Tetragonal La2RuGa10 from first principles

La2RuGa10 was built from La2NiGa10 (I4/mmm) by replacing Ni by Ru.

The geometry is from r2SCAN (VASP, 450 eV cutoff) under symmetry constraints. Values from PBEsol (VASP), the machine-learned potential MACE-MPA-0 and SOGGA (VASP) follow a separate relaxation.

Computing times, on virtual CPUs of a shared Intel Xeon server
Method | k-points | One run
r2SCAN (VASP) | 7×7×7 | 3 min on 16 CPUs
PBEsol (VASP) | 7×7×7 | 2 min on 8 CPUs
SOGGA (VASP) | 7×7×7 | 3.3 min on 8 CPUs
MACE-MPA-0 | n/a | under 1 s on 1 CPU
One run is the wall time to compute the 13-atom cell from scratch, at fixed geometry with those k-points, plus any analysis of its bands, orbitals and charges, which differs between methods.

SOGGA is a GGA for solids, which keeps the gradient expansion to second order. The density of states is a broadened average over interpolated bands, and can be 20% or more from the value at the Fermi level itself.

The crystal is tetragonal (I4/mmm). Its primitive cell in extended XYZ format, in Å:
13
Lattice="0 -4.328 0 0 0 -4.328 13.5073 -2.164 2.164" pbc="T T T"
Ru 0 0 0
Ga 6.754 -4.328 -2.164
Ga 6.754 -2.164 0
Ga 5.318 -2.164 -2.164
Ga 8.189 -4.328 0
Ga 2.876 -2.164 -2.164
Ga 10.632 -4.328 0
Ga 12.181 -4.328 -2.164
Ga 1.327 -2.164 0
Ga 12.181 -2.164 0
Ga 1.327 -4.328 -2.164
La 9.67 -2.164 -2.164
La 3.837 -4.328 0

Property | r2SCAN | PBEsol | MACE-MPA-0 | SOGGA
Formation energy (eV/atom) | −0.529 | −0.491 | −0.491 | −0.504
Volume per atom (Å³) | 19.46 | 19.04 | 20.14 | 18.80
Bulk modulus (GPa) | n/a | n/a | 66 | n/a
Density of states within 0.4 eV of E_F (states/eV per atom) | 0.35 | 0.37 | n/a | 0.36

It has no band gap in r2SCAN, and the states at the Fermi level are mainly Ga p and Ru d.

At 0 K, MACE-MPA-0 finds no imaginary vibration in a supercell of 52 atoms.